Monoclinic K6Na6Bi3Sb from first principles

This crystal was derived from K3Na3Bi2 (P3m1) by replacing 25% of the Bi by Sb in an ordered pattern.

VASP relaxed the cell in PBEsol, with PBE PAW potentials (Na_pv, K_sv, Sb, Bi_d), a 450 eV cutoff, Gaussian smearing of 0.02 eV. That geometry also served for the hybrid HSE06 (VASP) and r2SCAN (VASP). A copy was also relaxed with the machine-learned potential PET-OMat-S.

Computing times, on virtual CPUs of a shared Intel Xeon server
Method | k-points | One run
PBEsol (VASP) | 5×5×5 | 4.8 min on 12 CPUs
r2SCAN (VASP) | 5×5×5 | 7.8 min on 12 CPUs
HSE06 (VASP) | 3×3×3 | 26 min on 16 CPUs
PET-OMat-S | n/a | under 1 s on 1 CPU
One run is the wall time to compute the 16-atom cell from scratch, at fixed geometry with those k-points, plus any analysis of its bands, orbitals and charges, which differs between methods.

Spin-orbit coupling is left out of the properties listed below, though the crystal holds Bi and Sb.

The crystal is monoclinic (Cm). Its primitive cell in POSCAR format:
K6Na6Bi3Sb
1.0
-5.5989 0 0
0 9.6846 -0.0029
2.7995 -4.8391 -10.6999
Na K Sb Bi
6 6 1 3
Direct
0.5802 0.9132 0.1603
0.0796 0.4124 0.1593
0.4208 0.0875 0.8416
0.9204 0.5868 0.8407
0.1496 0.813 0.2992
0.6502 0.3206 0.3005
0.999 0.9983 0.9979
0.5006 0.5007 0.0012
0.8319 0.8314 0.6639
0.3332 0.3337 0.6664
0.7431 0.0743 0.4863
0.2427 0.579 0.4853
0.6609 0.6617 0.3217
0.1607 0.1606 0.3214
0.9196 0.2527 0.8392
0.4189 0.752 0.8377

Property | Method and value
Band gap (eV) | PBEsol gives 0.06, HSE06 gives 0.52, r2SCAN gives 0.51
Formation energy (eV/atom) | PBEsol gives −0.395, PET-OMat-S gives −0.385
Volume per atom (Å³) | PBEsol gives 36.27, PET-OMat-S gives 38.29
Bulk modulus (GPa) | PET-OMat-S gives 12

The PBEsol gap is so narrow that the bands may be crossed or inverted.

At 0 K, PET-OMat-S finds no imaginary vibration at the zone centre.